Magnetic moments of Lu2Mn2Ga2O9 (Pbam)

The starting structure is that of Bi2Fe2Ga2O9 (Pbam), with Fe replaced by Mn, and Bi replaced by Lu.

Method
VASP relaxed the atoms and the lattice in PBE+U, with PBE PAW potentials (O, Mn_pv, Ga_d, Lu_3), a 520 eV cutoff, Gaussian smearing of 0.05 eV, U = 3.9 eV on Mn d and 3×3×4 k-points along the computed cell's own vectors. r2SCAN was run once at that geometry, with no U, from the same starting spins. The spins are collinear and spin–orbit coupling is left out, so no moment has an orbital part. An atom's moment is the part within a sphere round it, so the atoms' moments needn't add up to the cell's. In a test, such moments on V to Ni lay typically 0.2 to 0.4 μB from measured ordered moments. In a test, a search of spin orders like the one below ended with antiparallel spins for three in four known antiferromagnets, and with parallel ones for seven in eight ferromagnets.

Computing times, on virtual CPUs of a shared server
Method | k-points | Work | Runs | Total CPU time
PBE+U (VASP) | 3×3×4 | 1 cell of 30 atoms, relaxed | 6 | 4.8 h
r2SCAN (VASP) | 3×3×4 | 1 cell of 30 atoms, fixed geometry | 1 | 90 min
A total includes any relaxation, mostly from another method's geometry, and further runs for band edges, spin states, other properties or references, whose cells and meshes can differ.

A machine-learned potential finds that the relaxed structure, once disturbed, distorts and gains about 49 meV per atom or more. With the Lu_3 pseudopotential, Lu's bonds to O and F come out up to about 1% shorter than in all-electron runs with the same functional, and volumes up to 4% smaller. The PBE+U formation energy is against the pure elements, each relaxed by the same method but with no U on Mn. It includes the fitted corrections of Wang et al. (2021) that the Materials Project uses: −0.687 eV for each O and −1.668 eV for each Mn. In a test on known compounds, such values lay typically 0.05 eV per atom from measured enthalpies, and over 0.18 in one case of ten. It doesn't show whether the crystal is stable against other compounds.

Results
Property | Method and value
Net spin moment of the 30-atom cell | PBE+U gives 0.00 μB, r2SCAN gives 0.00 μB
Formation energy | PBE+U gives −2.664 eV/atom
Volume | PBE+U gives 13.00 Å³ per atom

In PBE+U the state given has antiparallel spins that cancel, and a gap at the computed k-points. Its spins started with sizes of 5 μB on Mn. The crystal was first relaxed from a start with parallel spins, and two other patterns of signs were then tried at that geometry. The lower lay 34 meV per atom of Mn below the first state, so it was relaxed in its turn and is the one given. The first had parallel spins, with a net moment of 16.00 μB for this cell. An order that wasn't tried may lie lower. The relaxation kept the symmetry of the atoms and their starting spins. Any distortions of under 0.02 Å were then averaged out.

Structure
The crystal is orthorhombic (Pbam). Its 30-atom cell in fractional coordinates:
a, b, c = 7.212, 9.088, 5.951 Å; α, β, γ = 90°, 90°, 90°
O 0.5929 0.7369 0.2252
O 0.4071 0.2631 0.7748
O 0.0929 0.7631 0.2252
O 0.3223 0.5382 0
O 0.6777 0.4618 0
O 0.0929 0.7631 0.7748
O 0.4071 0.2631 0.2252
O 0 0.5 0.5
O 0.9071 0.2369 0.7748
O 0.8223 0.9618 0
O 0.36 0.579 0.5
O 0.86 0.921 0.5
O 0.1777 0.0382 0
O 0.14 0.079 0.5
O 0.5 0 0.5
O 0.64 0.421 0.5
O 0.5929 0.7369 0.7748
O 0.9071 0.2369 0.2252
Mn 0.5 0.5 0.7479
Mn 0 0 0.2521
Mn 0 0 0.7479
Mn 0.5 0.5 0.2521
Ga 0.6241 0.8327 0.5
Ga 0.8759 0.3327 0.5
Ga 0.1241 0.6673 0.5
Ga 0.3759 0.1673 0.5
Lu 0.6743 0.216 0
Lu 0.3257 0.784 0
Lu 0.1743 0.284 0
Lu 0.8257 0.716 0

Spin moments in μB, in the same order of atoms:
PBE+U: −0.04 0.04 0.04 0.00 0.00 −0.04 −0.04 0.00 −0.04 0.00 0.00 0.00 0.00 0.00 0.00 0.00 0.04 0.04 3.82 3.82 −3.82 −3.82 0.00 0.00 0.00 0.00 0.00 0.00 0.00 0.00
r2SCAN: −0.05 0.05 0.05 0.00 0.00 −0.05 −0.05 0.00 −0.05 0.00 0.00 0.00 0.00 0.00 0.00 0.00 0.05 0.05 3.69 3.69 −3.69 −3.69 0.00 0.00 0.00 0.00 0.00 0.00 0.00 0.00